Tetragonal Sb4AlP2As3 from first principles

This crystal was derived from In4AlP2As3 (I-4m2; itself made from InAs by substitution) by replacing In by Sb.

The geometry is from PBEsol (420 eV cutoff) under symmetry constraints. Values from the machine-learned potential PET-OMat-S and r2SCAN follow a separate relaxation.

Computing times, on virtual CPUs of a shared Intel Xeon (Granite Rapids) server
Method | k-points | One run
PBEsol | 8×8×8 | 4.1 min on 1 CPU
r2SCAN | 8×8×8 | 2.4 min on 2 CPUs
HSEsol | 4×4×4 | 2.4 min on 6 CPUs
PET-OMat-S | n/a | under 1 s on 1 CPU
One run is the wall time to compute the 10-atom cell from scratch, at fixed geometry with those k-points, plus any analysis of its bands, orbitals and charges, which differs between methods.

The cell's proportions changed by 31% as it relaxed. A machine-learned potential finds that this structure, once disturbed, distorts and gains at least 216 meV per atom. The density of states is a broadened average over interpolated bands, and can be 20% or more from the value at the Fermi level itself. The formation energy's elemental references include orthorhombic P.

The crystal is tetragonal (I-4m2). Its primitive cell in POSCAR format:
Sb4AlP2As3
1.0
0 -3.8986 0
-3.8986 0 0
1.9493 -1.9493 -18.0244
Al P As Sb
1 2 3 4
Direct
0.75 0.75 0.5
0.1042 0.8958 0.7917
0.8958 0.1042 0.2083
0.7095 0.2905 0.5809
0.5 0.5 0
0.2905 0.7095 0.4191
0.1563 0.3437 0.6874
0.5539 0.9461 0.8921
0.9461 0.5539 0.1079
0.3437 0.1563 0.3126

Formation energy (eV/atom): PBEsol gives 0.250, PET-OMat-S gives 0.228, r2SCAN gives 0.231
Volume per atom (Å³): PBEsol gives 27.39, PET-OMat-S gives 29.27, r2SCAN gives 28.15
Density of states at E_F (states/eV per atom): PBEsol gives 0.39, r2SCAN gives 0.37

It has no band gap in PBEsol.

At 0 K, PET-OMat-S finds it unstable, with imaginary vibration at the zone centre (down to 48i cm⁻¹). In PBEsol it is unstable against its elements.